Relaxed structures: In3As2Sb

In In3As2Sb, one As atom in 12 (site 1 of 2) was replaced by Si or Sn. All runs used one cell of 36 atoms, in which the atoms and the lattice relaxed.

In3As2Sb (P63mc), relaxed in r2SCAN+D3(BJ) (our DFT code):
{"group": "P6_3mc", "cell": {"a": 4.39, "c": 21.737}, "sites": [["As", "2b", "1/3", "2/3", 0.0446], ["As", "2b", "1/3", "2/3", 0.7049], ["In", "2b", "1/3", "2/3", 0.1665], ["In", "2b", "1/3", "2/3", 0.5062], ["In", "2b", "1/3", "2/3", 0.8261], ["Sb", "2b", "1/3", "2/3", 0.3762]]}

In3As2Sb (P63mc), relaxed in mBEEF (VASP):
{"group": "P6_3mc", "cell": {"a": 4.416, "c": 21.859}, "sites": [["As", "2b", "1/3", "2/3", 0.2947], ["As", "2b", "1/3", "2/3", 0.9554], ["In", "2b", "1/3", "2/3", 0.1735], ["In", "2b", "1/3", "2/3", 0.4944], ["In", "2b", "1/3", "2/3", 0.8332], ["Sb", "2b", "1/3", "2/3", 0.6243]]}

Si substituting for As (site 1 of 2) in In3As2Sb (P63mc), 1 in 12, relaxed in r2SCAN (our DFT code):
{"group": "P31m", "cell": {"a": 7.61, "c": 21.953}, "sites": [["As", "1a", 0, 0, 0.9553], ["As", "2b", "1/3", "2/3", 0.2964], ["As", "2b", "1/3", "2/3", 0.9547], ["As", "3c", 0, 0.6651, 0.4545], ["As", "3c", 0, 0.667, 0.7949], ["In", "1a", 0, 0, 0.1791], ["In", "1a", 0, 0, 0.4919], ["In", "1a", 0, 0, 0.8342], ["In", "2b", "1/3", "2/3", 0.1768], ["In", "2b", "1/3", "2/3", 0.493], ["In", "2b", "1/3", "2/3", 0.8336], ["In", "3c", 0, 0.6659, 0.9939], ["In", "3c", 0, 0.6673, 0.6745], ["In", "3c", 0, 0.6754, 0.3322], ["Sb", "1a", 0, 0, 0.6224], ["Sb", "2b", "1/3", "2/3", 0.6232], ["Sb", "3c", 0, 0.6684, 0.1231], ["Si", "1a", 0, 0, 0.2954]]}

Si substituting for As (site 1 of 2) in In3As2Sb (P63mc), 1 in 12, relaxed in PBEsol (our DFT code):
{"group": "P31m", "cell": {"a": 7.572, "c": 21.854}, "sites": [["As", "1a", 0, 0, 0.9555], ["As", "2b", "1/3", "2/3", 0.2965], ["As", "2b", "1/3", "2/3", 0.9547], ["As", "3c", 0, 0.665, 0.4543], ["As", "3c", 0, 0.6671, 0.795], ["In", "1a", 0, 0, 0.1793], ["In", "1a", 0, 0, 0.4917], ["In", "1a", 0, 0, 0.8343], ["In", "2b", "1/3", "2/3", 0.1768], ["In", "2b", "1/3", "2/3", 0.4931], ["In", "2b", "1/3", "2/3", 0.8336], ["In", "3c", 0, 0.6658, 0.994], ["In", "3c", 0, 0.6676, 0.6746], ["In", "3c", 0, 0.6751, 0.3321], ["Sb", "1a", 0, 0, 0.622], ["Sb", "2b", "1/3", "2/3", 0.623], ["Sb", "3c", 0, 0.6687, 0.1231], ["Si", "1a", 0, 0, 0.2956]]}

Si substituting for As (site 1 of 2) in In3As2Sb (P63mc), 1 in 12, relaxed in r2SCAN+D3(BJ) (our DFT code):
{"group": "P31m", "cell": {"a": 7.568, "c": 21.837}, "sites": [["As", "1a", 0, 0, 0.9554], ["As", "2b", "1/3", "2/3", 0.2965], ["As", "2b", "1/3", "2/3", 0.9547], ["As", "3c", 0, 0.665, 0.4544], ["As", "3c", 0, 0.6671, 0.795], ["In", "1a", 0, 0, 0.1791], ["In", "1a", 0, 0, 0.4917], ["In", "1a", 0, 0, 0.8343], ["In", "2b", "1/3", "2/3", 0.1769], ["In", "2b", "1/3", "2/3", 0.493], ["In", "2b", "1/3", "2/3", 0.8336], ["In", "3c", 0, 0.6658, 0.9941], ["In", "3c", 0, 0.6675, 0.6745], ["In", "3c", 0, 0.6754, 0.332], ["Sb", "1a", 0, 0, 0.6222], ["Sb", "2b", "1/3", "2/3", 0.6231], ["Sb", "3c", 0, 0.6684, 0.1231], ["Si", "1a", 0, 0, 0.2955]]}

Si substituting for As (site 1 of 2) in In3As2Sb (P63mc), 1 in 12, relaxed in mBEEF (VASP):
{"group": "P31m", "cell": {"a": 7.612, "c": 21.97}, "sites": [["As", "1a", 0, 0, 0.9565], ["As", "2b", "1/3", "2/3", 0.2966], ["As", "2b", "1/3", "2/3", 0.9543], ["As", "3c", 0, 0.6644, 0.4546], ["As", "3c", 0, 0.6681, 0.7944], ["In", "1a", 0, 0, 0.1777], ["In", "1a", 0, 0, 0.4909], ["In", "1a", 0, 0, 0.8355], ["In", "2b", "1/3", "2/3", 0.1773], ["In", "2b", "1/3", "2/3", 0.4943], ["In", "2b", "1/3", "2/3", 0.8326], ["In", "3c", 0, 0.6646, 0.9944], ["In", "3c", 0, 0.6689, 0.6738], ["In", "3c", 0, 0.6758, 0.332], ["Sb", "1a", 0, 0, 0.6215], ["Sb", "2b", "1/3", "2/3", 0.6239], ["Sb", "3c", 0, 0.6671, 0.1236], ["Si", "1a", 0, 0, 0.2943]]}

Sn substituting for As (site 1 of 2) in In3As2Sb (P63mc), 1 in 12, relaxed in r2SCAN (our DFT code):
{"group": "P31m", "cell": {"a": 7.651, "c": 22.041}, "sites": [["As", "1a", 0, 0, 0.9559], ["As", "2b", "1/3", "2/3", 0.2952], ["As", "2b", "1/3", "2/3", 0.953], ["As", "3c", 0, 0.6617, 0.4571], ["As", "3c", 0, 0.6683, 0.7951], ["In", "1a", 0, 0, 0.1696], ["In", "1a", 0, 0, 0.4913], ["In", "1a", 0, 0, 0.835], ["In", "2b", "1/3", "2/3", 0.1753], ["In", "2b", "1/3", "2/3", 0.4965], ["In", "2b", "1/3", "2/3", 0.8325], ["In", "3c", 0, 0.657, 0.3356], ["In", "3c", 0, 0.6636, 0.9923], ["In", "3c", 0, 0.6698, 0.6751], ["Sb", "1a", 0, 0, 0.622], ["Sb", "2b", "1/3", "2/3", 0.6257], ["Sb", "3c", 0, 0.6629, 0.1212], ["Sn", "1a", 0, 0, 0.294]]}

Sn substituting for As (site 1 of 2) in In3As2Sb (P63mc), 1 in 12, relaxed in PBEsol (our DFT code):
{"group": "P31m", "cell": {"a": 7.612, "c": 21.938}, "sites": [["As", "1a", 0, 0, 0.9562], ["As", "2b", "1/3", "2/3", 0.2953], ["As", "2b", "1/3", "2/3", 0.9529], ["As", "3c", 0, 0.6614, 0.457], ["As", "3c", 0, 0.6686, 0.7951], ["In", "1a", 0, 0, 0.1697], ["In", "1a", 0, 0, 0.4909], ["In", "1a", 0, 0, 0.8353], ["In", "2b", "1/3", "2/3", 0.1754], ["In", "2b", "1/3", "2/3", 0.4967], ["In", "2b", "1/3", "2/3", 0.8323], ["In", "3c", 0, 0.6566, 0.3355], ["In", "3c", 0, 0.6633, 0.9923], ["In", "3c", 0, 0.6703, 0.6751], ["Sb", "1a", 0, 0, 0.6214], ["Sb", "2b", "1/3", "2/3", 0.6257], ["Sb", "3c", 0, 0.6628, 0.1211], ["Sn", "1a", 0, 0, 0.2942]]}

Sn substituting for As (site 1 of 2) in In3As2Sb (P63mc), 1 in 12, relaxed in r2SCAN+D3(BJ) (our DFT code):
{"group": "P31m", "cell": {"a": 7.61, "c": 21.937}, "sites": [["As", "1a", 0, 0, 0.956], ["As", "2b", "1/3", "2/3", 0.2953], ["As", "2b", "1/3", "2/3", 0.9529], ["As", "3c", 0, 0.6616, 0.4571], ["As", "3c", 0, 0.6685, 0.7951], ["In", "1a", 0, 0, 0.1696], ["In", "1a", 0, 0, 0.491], ["In", "1a", 0, 0, 0.8352], ["In", "2b", "1/3", "2/3", 0.1755], ["In", "2b", "1/3", "2/3", 0.4966], ["In", "2b", "1/3", "2/3", 0.8324], ["In", "3c", 0, 0.657, 0.3356], ["In", "3c", 0, 0.6635, 0.9922], ["In", "3c", 0, 0.6701, 0.6752], ["Sb", "1a", 0, 0, 0.6216], ["Sb", "2b", "1/3", "2/3", 0.6257], ["Sb", "3c", 0, 0.6627, 0.121], ["Sn", "1a", 0, 0, 0.294]]}

Sn substituting for As (site 1 of 2) in In3As2Sb (P63mc), 1 in 12, relaxed in mBEEF (VASP):
{"group": "P31m", "cell": {"a": 7.655, "c": 22.04}, "sites": [["As", "1a", 0, 0, 0.9564], ["As", "2b", "1/3", "2/3", 0.2946], ["As", "2b", "1/3", "2/3", 0.9532], ["As", "3c", 0, 0.6609, 0.4572], ["As", "3c", 0, 0.6688, 0.7944], ["In", "1a", 0, 0, 0.1699], ["In", "1a", 0, 0, 0.4905], ["In", "1a", 0, 0, 0.8356], ["In", "2b", "1/3", "2/3", 0.1741], ["In", "2b", "1/3", "2/3", 0.4977], ["In", "2b", "1/3", "2/3", 0.8322], ["In", "3c", 0, 0.6567, 0.3357], ["In", "3c", 0, 0.6634, 0.9932], ["In", "3c", 0, 0.6707, 0.674], ["Sb", "1a", 0, 0, 0.6212], ["Sb", "2b", "1/3", "2/3", 0.6262], ["Sb", "3c", 0, 0.6642, 0.1218], ["Sn", "1a", 0, 0, 0.2945]]}
